Relaxed structures: Ba2CoN2

The outermost plane of N on both faces of a (001) film of Ba2CoN2 was replaced by C, O or P. The film has 10 atoms in its cell. They relaxed, at the in-plane lattice that an earlier step gave it.

A (001) film of Ba2CoN2, about 13 Å thick (on the ordered crystal's own axes), spin-polarized, relaxed in PBEsol (our DFT code):
10
Lattice="4.015 0 0 0 4.015 0 0 0 22.9251" pbc="T T F"
Ba 0 0 6.43
N 2.008 2.008 6.598
Co 2.008 2.008 8.29
N 2.008 2.008 9.994
Ba 0 0 10.096
Ba 2.008 2.008 12.829
N 0 0 12.931
Co 0 0 14.635
N 0 0 16.328
Ba 2.008 2.008 16.495

A (001) film of Ba2CoN2, about 13 Å thick (on the ordered crystal's own axes), spin-polarized, relaxed in r2SCAN (VASP) (doubtful):
10
Lattice="4.015 0 0 0 4.015 0 0 0 22.9251" pbc="T T F"
Ba 0 0 6.108
N 2.008 2.008 6.391
Co 2.008 2.008 8.154
N 2.008 2.008 9.928
Ba 0 0 10.129
Ba 2.008 2.008 12.797
N 0 0 12.997
Co 0 0 14.771
N 0 0 16.534
Ba 2.008 2.008 16.817

A (001) film of Ba2CoN2, about 13 Å thick (on the ordered crystal's own axes), with C for the outermost N, relaxed in PBEsol (our DFT code):
10
Lattice="4.015 0 0 0 4.015 0 0 0 23.069" pbc="T T F"
Ba 0 0 6.453
C 2.008 2.008 6.697
Co 2.008 2.008 8.37
Ba 0 0 10.128
N 2.008 2.008 10.077
Ba 2.008 2.008 12.941
N 0 0 12.992
Co 0 0 14.699
C 0 0 16.372
Ba 2.008 2.008 16.616

A (001) film of Ba2CoN2, about 13 Å thick (on the ordered crystal's own axes), with C for the outermost N, relaxed in r2SCAN (VASP):
10
Lattice="4.015 0 0 0 4.015 0 0 0 23.069" pbc="T T F"
Ba 0 0 6.334
C 2.008 2.008 6.628
Co 2.008 2.008 8.304
N 2.008 2.008 10.012
Ba 0 0 10.107
Ba 2.008 2.008 12.962
N 0 0 13.057
Co 0 0 14.765
C 0 0 16.441
Ba 2.008 2.008 16.735

A (001) film of Ba2CoN2, about 13 Å thick (on the ordered crystal's own axes), with O for the outermost N, spin-polarized, relaxed in PBEsol (our DFT code):
10
Lattice="4.015 0 0 0 4.015 0 0 0 23.069" pbc="T T F"
O 2.008 2.008 6.529
Ba 0 0 6.621
Co 2.008 2.008 8.341
N 2.008 2.008 10.049
Ba 0 0 10.224
Ba 2.008 2.008 12.845
N 0 0 13.02
Co 0 0 14.728
Ba 2.008 2.008 16.448
O 0 0 16.54

A (001) film of Ba2CoN2, about 13 Å thick (on the ordered crystal's own axes), with O for the outermost N, spin-polarized, relaxed in r2SCAN (VASP):
10
Lattice="4.015 0 0 0 4.015 0 0 0 23.069" pbc="T T F"
O 2.008 2.008 6.432
Ba 0 0 6.467
Co 2.008 2.008 8.26
N 2.008 2.008 9.984
Ba 0 0 10.212
Ba 2.008 2.008 12.857
N 0 0 13.085
Co 0 0 14.809
O 0 0 16.637
Ba 2.008 2.008 16.602

A (001) film of Ba2CoN2, about 13 Å thick (on the ordered crystal's own axes), with P for the outermost N, spin-polarized, relaxed in PBEsol (our DFT code):
10
Lattice="4.015 0 0 0 4.015 0 0 0 23.069" pbc="T T F"
Ba 0 0 5.79
P 2.008 2.008 6.331
Co 2.008 2.008 8.449
Ba 0 0 10.105
N 2.008 2.008 10.15
N 0 0 12.919
Ba 2.008 2.008 12.964
Co 0 0 14.62
P 0 0 16.738
Ba 2.008 2.008 17.279

A (001) film of Ba2CoN2, about 13 Å thick (on the ordered crystal's own axes), with P for the outermost N, spin-polarized, relaxed in r2SCAN (VASP) (doubtful):
10
Lattice="4.015 0 0 0 4.015 0 0 0 23.069" pbc="T T F"
Ba 0 0 5.221
P 2.008 2.008 6.164
Co 2.008 2.008 8.316
Ba 0 0 10.124
N 2.008 2.008 10.068
Ba 2.008 2.008 12.945
N 0 0 13.001
Co 0 0 14.753
P 0 0 16.905
Ba 2.008 2.008 17.848
